Relaxed structures: Sr2MgOsO6

In Sr2MgOsO6, every Sr atom was replaced by Ca or Pb. Each began in the structure of Sr2MgOsO6, and the atoms and the lattice relaxed within its symmetry.

Ca2MgOsO6 (Fm-3m), held on the lattice of Sr2MgOsO6, spin-polarized, relaxed in PBEsol (VASP):
{"group": "Fm-3m", "cell": {"a": 7.864}, "sites": [["Ca", "8c", 0.25, 0.25, 0.25], ["Mg", "4b", 0, 0, 0.5], ["O", "24e", 0, 0, 0.2438], ["Os", "4a", 0, 0, 0]]}
